Relaxed structures: Ga2S3

In Ga2S3, one S atom in 18 (site 3 of 3) was replaced by Br, Te or Bi. All runs used one cell of 30 atoms, in which the atoms and the lattice relaxed.

Ga2S3 (P61), relaxed in r2SCAN+D4:
{"group": "P6_1", "cell": {"a": 6.417, "c": 18.061}, "sites": [["Ga", "6a", 0.0067, 0.3317, 0.0001], ["Ga", "6a", 0.0159, 0.362, 0.6639], ["S", "6a", 0.0015, 0.349, 0.8718], ["S", "6a", 0.0068, 0.673, 0.711], ["S", "6a", 0.0087, 0.3289, 0.5364]]}

Br substituting for S (site 3 of 3) in Ga2S3 (P61), 1 in 18, relaxed in r2SCAN:
30
Lattice="6.5162 0.0278 0.0129 -3.234 5.6686 0.0113 0.0361 0.0573 18.192" pbc="T T T"
Ga -1.011 1.889 0.041
S 4.3 0.051 0.727
S 4.276 3.796 0.696
S 1.053 1.946 0.824
Ga 4.353 3.643 3.01
Ga 4.37 0.073 3.057
S 2.161 3.777 3.748
S -1.101 5.576 3.707
S 5.355 1.875 3.866
Ga -0.931 5.582 6.025
Ga 2.175 3.847 6.075
S 1.156 1.837 6.695
S 4.383 3.768 6.778
S 1.101 5.597 6.881
Ga 1.268 1.946 9.007
Ga 4.303 3.859 9.103
S -0.97 1.939 9.747
S -1.042 5.672 9.802
S 2.235 3.741 9.866
Ga -0.93 1.901 12.043
Ga 2.207 0.161 12.249
S 1.374 5.709 12.847
S 1.134 2.303 12.874
Br 4.198 3.644 12.936
Ga 4.313 0.216 15.119
Ga 1.144 2.003 15.165
S 2.199 0.151 15.783
S -1.054 2.023 15.91
S 2.169 3.96 15.903
Ga 2.074 3.802 18.204

Br substituting for S (site 3 of 3) in Ga2S3 (P61), 1 in 18, relaxed in PBEsol:
30
Lattice="6.4426 0.028 0.0111 -3.197 5.6085 0.0126 0.0308 0.0584 18.0537" pbc="T T T"
Ga -0.999 1.869 0.043
Ga 2.024 3.707 0.022
S 4.197 0.055 0.705
S 4.258 3.803 0.686
S 1.071 1.881 0.818
Ga 4.318 0.071 3.037
Ga 4.308 3.611 2.997
S 2.104 3.688 3.704
S -1.118 5.564 3.679
S 5.342 1.854 3.845
Ga 2.151 3.802 6.032
Ga -0.924 5.529 5.993
S 1.089 1.817 6.646
S 4.36 3.678 6.714
S 1.114 5.578 6.838
Ga 1.248 1.927 8.954
Ga 4.256 3.822 9.038
S -0.99 1.871 9.664
S -0.97 5.608 9.723
S 2.182 3.747 9.803
Ga -0.923 1.874 11.956
Ga 2.172 0.16 12.174
S 1.371 5.601 12.745
S 1.145 2.332 12.757
Br 4.113 3.608 12.839
Ga 4.261 0.212 15.008
Ga 1.123 1.993 15.047
S 2.136 0.105 15.64
S -1.077 2.056 15.773
S 2.194 3.923 15.777

Br substituting for S (site 3 of 3) in Ga2S3 (P61), 1 in 18, relaxed in r2SCAN+D4:
30
Lattice="6.4589 0.0284 0.01 -3.2048 5.6154 0.0094 0.028 0.0465 18.1036" pbc="T T T"
Ga -0.997 1.87 0.041
Ga 2.033 3.706 0.014
S 4.238 0.05 0.716
S 4.261 3.789 0.689
S 1.068 1.894 0.809
Ga 4.332 0.079 3.041
Ga 4.323 3.623 2.996
S 2.129 3.723 3.721
S -1.104 5.56 3.69
S 5.347 1.865 3.835
Ga 2.151 3.817 6.043
Ga -0.929 5.545 6.001
S 1.109 1.83 6.666
S 4.354 3.715 6.737
S 1.107 5.586 6.836
Ga 1.241 1.933 8.972
Ga 4.258 3.823 9.057
S -0.989 1.89 9.697
S -1.007 5.618 9.746
S 2.191 3.739 9.816
Ga -0.936 1.86 11.985
Ga 2.181 0.137 12.187
S 1.124 2.275 12.805
S 1.359 5.614 12.781
Br 4.135 3.594 12.876
Ga 4.268 0.188 15.049
Ga 1.127 1.963 15.091
S 2.157 0.1 15.705
S -1.066 2.009 15.827
S 2.174 3.902 15.823

Br substituting for S (site 3 of 3) in Ga2S3 (P61), 1 in 18, relaxed in HSE06:
30
Lattice="6.5609 0.0307 0.0144 -3.2538 5.7041 0.0122 0.0405 0.063 18.2089" pbc="T T T"
Ga -1.017 1.904 0.044
S 4.353 0.057 0.732
S 4.29 3.801 0.697
S 1.047 1.984 0.83
Ga 4.379 3.663 3.013
Ga 4.398 0.074 3.064
S -1.095 5.585 3.708
S 2.189 3.822 3.758
S 5.366 1.886 3.875
Ga -0.934 5.608 6.028
Ga 2.192 3.868 6.087
S 1.192 1.844 6.699
S 4.404 3.812 6.789
S 1.097 5.609 6.89
Ga 1.286 1.954 9.014
Ga 4.336 3.885 9.117
S -0.958 1.976 9.756
S -1.076 5.707 9.828
S 2.262 3.749 9.869
Ga -0.928 1.926 12.053
Ga 2.231 0.165 12.285
S 1.14 2.319 12.882
Br 4.229 3.663 12.941
S 1.402 5.768 12.858
Ga 4.354 0.238 15.126
Ga 1.158 2.032 15.175
S 2.232 0.182 15.779
S -1.042 2.029 15.927
S 2.166 3.999 15.918
Ga 2.087 3.837 18.221

Te substituting for S (site 3 of 3) in Ga2S3 (P61), 1 in 18, relaxed in r2SCAN:
30
Lattice="6.524 0.0001 -0.0211 -3.262 5.7029 0.0048 -0.0592 -0.0187 18.1871" pbc="T T T"
Ga -1.055 1.855 0.021
S 4.223 3.736 0.637
S 1.027 5.695 0.718
S 0.981 1.962 0.861
Ga 4.321 3.595 2.95
Ga 4.372 0.023 3.03
S 2.138 3.765 3.72
S -1.131 5.558 3.673
S 5.311 1.843 3.853
Ga 2.164 3.827 6.038
Ga -0.943 5.577 5.982
S 1.174 1.802 6.666
S -2.153 3.757 6.764
S 1.081 5.566 6.858
Ga 1.253 1.957 8.972
Ga -2.212 3.81 9.087
S -0.973 1.916 9.701
S 2.227 0.003 9.753
S 2.247 3.722 9.85
Ga -1.069 1.981 12.02
Ga 2.146 0.077 12.073
S 4.366 0.044 12.758
S 1.105 2.013 12.807
Te 4.207 3.851 13.093
Ga 4.13 0.101 15.076
Ga 1.029 1.874 15.134
S 1.967 3.885 15.85
S 5.363 1.898 15.869
S 2.138 0.186 16.02
Ga 1.917 3.697 18.157

Te substituting for S (site 3 of 3) in Ga2S3 (P61), 1 in 18, relaxed in PBEsol:
30
Lattice="6.4512 0.0006 -0.0226 -3.2252 5.6366 0.0048 -0.0631 -0.021 18.0625" pbc="T T T"
Ga 5.4 1.829 -0.005
S 4.198 3.737 0.628
S 0.948 5.631 0.695
S 0.987 1.898 0.866
Ga 4.273 3.555 2.935
Ga 4.317 0.017 3.006
S -1.151 5.537 3.647
S 2.077 3.666 3.676
S 5.291 1.816 3.84
Ga 2.141 3.776 5.994
Ga -0.936 5.513 5.95
S 1.105 1.777 6.619
S -2.104 3.655 6.703
S 1.091 5.533 6.826
Ga 1.236 1.934 8.92
Ga -2.181 3.763 9.027
S -0.986 1.842 9.628
S 2.266 -0.003 9.667
S 2.21 3.707 9.812
Ga -1.059 1.952 11.944
Ga 2.126 0.084 11.984
S 4.346 -0.005 12.664
S 1.125 2.047 12.697
Te 4.132 3.812 13.027
Ga 4.079 0.1 14.974
Ga 1.007 1.861 15.021
S 5.265 1.941 15.739
S 1.998 3.847 15.735
S 2.082 0.154 15.921
Ga 1.891 3.65 18.038

Te substituting for S (site 3 of 3) in Ga2S3 (P61), 1 in 18, relaxed in r2SCAN+D4:
30
Lattice="6.4674 0.0001 -0.0226 -3.2336 5.6429 0.0056 -0.0631 -0.0183 18.113" pbc="T T T"
Ga -1.042 1.836 0.024
S 4.209 3.728 0.637
S 0.99 5.636 0.712
S 0.996 1.906 0.852
Ga 4.291 3.573 2.942
Ga 4.335 0.03 3.019
S 2.107 3.704 3.7
S -1.135 5.54 3.663
S 5.308 1.833 3.828
Ga 2.141 3.793 6.014
Ga -0.942 5.532 5.965
S 1.124 1.792 6.642
S -2.124 3.695 6.733
S 1.085 5.551 6.821
Ga 1.227 1.94 8.941
Ga 4.268 3.768 9.03
S 2.234 0.003 9.705
S -0.99 1.863 9.661
S 2.202 3.717 9.804
Ga 2.128 0.071 12.019
Ga -1.067 1.943 11.973
S 4.335 0.009 12.71
S 1.101 2.006 12.752
Te 4.139 3.803 13.028
Ga 4.093 0.089 15.022
Ga 1.015 1.847 15.075
S 5.297 1.903 15.8
S 1.982 3.837 15.791
S 2.098 0.142 15.953
Ga 1.907 3.656 18.091

Te substituting for S (site 3 of 3) in Ga2S3 (P61), 1 in 18, relaxed in HSE06:
30
Lattice="6.5613 0.0001 -0.0203 -3.2806 5.7435 0.0049 -0.0573 -0.017 18.1901" pbc="T T T"
Ga -1.062 1.874 0.019
S 4.234 3.743 0.635
S 1.056 5.741 0.716
S 0.973 2.006 0.864
Ga 4.341 3.614 2.948
Ga 4.395 0.024 3.03
S 2.159 3.812 3.721
S -1.127 5.572 3.671
S 5.313 1.853 3.861
Ga 2.175 3.85 6.041
Ga -0.947 5.609 5.981
S 1.207 1.81 6.665
S -2.177 3.802 6.768
S 1.074 5.578 6.868
Ga 1.269 1.967 8.972
Ga -2.223 3.835 9.093
S -0.964 1.952 9.703
S 2.217 0.001 9.76
S 2.276 3.721 9.861
Ga -1.07 2.006 12.023
Ga 2.16 0.076 12.081
S 4.388 0.068 12.757
S 1.109 2.014 12.81
Te 4.248 3.881 13.102
Ga 4.156 0.11 15.075
Ga 1.041 1.892 15.136
S 1.961 3.918 15.845
S 5.408 1.896 15.868
S 2.164 0.21 16.022
Ga 1.925 3.732 18.153

Bi substituting for S (site 3 of 3) in Ga2S3 (P61), 1 in 18, spin-polarized, relaxed in r2SCAN:
30
Lattice="6.5252 -0.0013 -0.0592 -3.2628 5.7336 0.0126 -0.1668 -0.0611 18.1529" pbc="T T T"
Ga 5.441 1.858 -0.046
Ga 1.941 3.729 -0.02
S 4.202 3.74 0.604
S 1.002 5.725 0.693
S 0.962 1.949 0.835
Ga 4.317 3.617 2.921
Ga 4.36 0.035 3
S 2.13 3.801 3.682
S -1.137 5.589 3.664
S 5.302 1.857 3.818
Ga 2.165 3.85 6.004
Ga -0.938 5.623 5.978
S 1.2 1.826 6.655
S -2.147 3.794 6.738
S 1.091 5.585 6.844
Ga 1.274 1.966 8.975
Ga -2.164 3.833 9.057
S 2.239 0.006 9.727
S -0.953 1.932 9.662
S 2.32 3.716 9.865
Ga -1.19 2.01 12.004
Ga 2.024 -0.005 12.06
S 4.282 -0.033 12.695
S 1.014 2.018 12.766
Bi 3.868 3.833 13.129
Ga 4.009 0.028 14.977
Ga 0.901 1.821 15.06
S 5.226 1.839 15.775
S 1.8 3.833 15.834
S 1.981 0.064 15.875

Bi substituting for S (site 3 of 3) in Ga2S3 (P61), 1 in 18, spin-polarized, relaxed in PBEsol:
30
Lattice="6.4472 -0.002 -0.0685 -3.2244 5.6664 0.0125 -0.1918 -0.0756 18.0265" pbc="T T T"
Ga 5.361 1.825 -0.059
Ga 1.911 3.679 -0.012
S 4.169 3.735 0.589
S 0.912 5.654 0.668
S 0.968 1.867 0.822
Ga 4.26 3.575 2.902
Ga 4.295 0.028 2.976
S 2.061 3.701 3.634
S -1.163 5.567 3.64
S 5.28 1.829 3.793
Ga -0.936 5.56 5.949
Ga 2.134 3.798 5.955
S 1.127 1.803 6.612
S -2.1 3.693 6.679
S 1.1 5.553 6.808
Ga 1.257 1.947 8.93
Ga -2.131 3.787 8.999
S 2.279 0.001 9.638
S -0.966 1.859 9.591
S 2.293 3.697 9.848
Ga -1.203 1.977 11.929
Ga 1.982 -0.006 11.962
S 1.02 2.044 12.649
S 1.023 5.575 12.598
Bi 3.773 3.792 13.06
Ga 3.931 0.006 14.856
Ga 0.847 1.793 14.935
S 5.091 1.862 15.631
S 1.883 -0.009 15.729
S 1.799 3.775 15.716

Bi substituting for S (site 3 of 3) in Ga2S3 (P61), 1 in 18, spin-polarized, relaxed in r2SCAN+D4:
30
Lattice="6.4675 -0.0017 -0.0621 -3.2342 5.6768 0.0134 -0.1741 -0.0627 18.0823" pbc="T T T"
Ga 5.393 1.836 -0.046
Ga 1.931 3.687 -0.012
S 4.184 3.73 0.602
S 0.962 5.666 0.688
S 0.975 1.889 0.821
Ga 4.284 3.594 2.912
Ga 4.321 0.04 2.99
S 2.096 3.742 3.662
S -1.143 5.572 3.654
S 5.297 1.846 3.79
Ga 2.14 3.817 5.979
Ga -0.939 5.581 5.961
S 1.149 1.817 6.634
S -2.119 3.735 6.707
S 1.095 5.572 6.806
Ga 1.248 1.95 8.947
Ga -2.153 3.793 9.022
S -0.97 1.881 9.625
S 2.245 0.004 9.677
S 2.276 3.711 9.826
Ga 2.002 -0.01 12
Ga -1.191 1.975 11.958
S 1.008 2.009 12.712
S 1.014 5.615 12.658
Bi 3.821 3.79 13.084
Ga 3.966 0.013 14.921
Ga 0.882 1.794 15.002
S 5.155 1.837 15.709
S 1.938 0.026 15.811
S 1.804 3.786 15.778

Bi substituting for S (site 3 of 3) in Ga2S3 (P61), 1 in 18, spin-polarized, relaxed in HSE06:
30
Lattice="6.5607 -0.0014 -0.0572 -3.2806 5.7709 0.0117 -0.162 -0.0612 18.1658" pbc="T T T"
Ga 5.471 1.875 -0.046
Ga 1.948 3.76 -0.026
S 4.212 3.746 0.605
S 1.031 5.767 0.694
S 0.955 1.989 0.838
Ga 4.336 3.634 2.923
Ga 4.384 0.035 3.004
S 2.152 3.845 3.688
S -1.132 5.601 3.664
S 5.306 1.867 3.827
Ga 2.176 3.871 6.011
Ga -0.942 5.652 5.979
S 1.232 1.833 6.661
S -2.169 3.836 6.746
S 1.085 5.597 6.855
Ga 1.289 1.973 8.981
Ga -2.174 3.855 9.066
S 2.23 0.002 9.74
S -0.942 1.965 9.671
S 2.348 3.714 9.88
Ga -1.185 2.031 12.013
Ga 2.04 -0.004 12.078
S 4.306 -0.013 12.702
S 1.023 2.021 12.776
Bi 3.894 3.857 13.128
Ga 4.039 0.036 14.985
Ga 0.915 1.836 15.072
S 5.272 1.836 15.786
S 1.798 3.862 15.838
S 2.008 0.082 15.881
